Computed properties of CsKNO8Br (I-4m2)

This crystal was derived from Cs2NO8I (I-4m2; itself made from CsSeO4 by substitution) by replacing 50% of the Cs by K in an ordered pattern, then replacing I by Br.

PBE: plane-wave DFT (VASP), gave the structure
SevenNet-0: machine-learned potential, relaxed for itself

Computing times, on virtual CPUs of a shared server
Method | k-points | One run
PBE (VASP) | 6×6×6 | 2.8 min on 2 CPUs
LAK (VASP) | 6×6×6 | 2.6 min on 6 CPUs
SevenNet-0 | n/a | under 1 s on 1 CPU
One run is the wall time to compute the 12-atom cell from scratch, at fixed geometry with those k-points, plus any analysis of its bands, orbitals and charges, which differs between methods.

The density of states is a broadened average over interpolated bands, and can be 20% or more from the value at the Fermi level itself. The orbitals' densities at the program's own Fermi level add up to more than the PBE density of states. Two such values in three are over 10% too low, and some by half. The formation energy's elemental references include the Br2 molecule. The k-mesh alone can make changes of about 3% in the density of states, so its trend here is hardly resolved. A review of the runs doubts the density of states, as the average over energy may be far from the value at the Fermi level itself, and can even change the other way.

The crystal is tetragonal (I-4m2). Its primitive cell in POSCAR format:
CsKNO8Br
1.0
-3.9599 0 -3.9599
3.9599 0 -3.9599
-3.9599 -7.1007 0
N O Br K Cs
1 8 1 1 1
Direct
0.25 0.25 0.5
0.5037 0.1955 0.391
0.1052 0.1955 0.391
0.5658 0.6771 0.8685
0.5658 0.1914 0.8685
0.1914 0.5658 0.1315
0.6771 0.5658 0.1315
0.1955 0.1052 0.609
0.1955 0.5037 0.609
0.5 0.5 0
0.75 0.75 0.5
0 0 0

Formation energy (eV/atom): PBE gives −0.291, SevenNet-0 gives −0.391
Volume per atom (Å³): PBE gives 18.56, SevenNet-0 gives 17.99
Bulk modulus (GPa): SevenNet-0 gives 18
Density of states within 0.4 eV of E_F (states/eV per atom): PBE gives 0.64

It has no band gap in PBE, and the states at the Fermi level are mainly O p. Local-orbital LDA in the program CP2K disagrees on the volume per atom, giving 15.77 Å³.

At 0 K, SevenNet-0 finds a vibration that is very soft or unstable.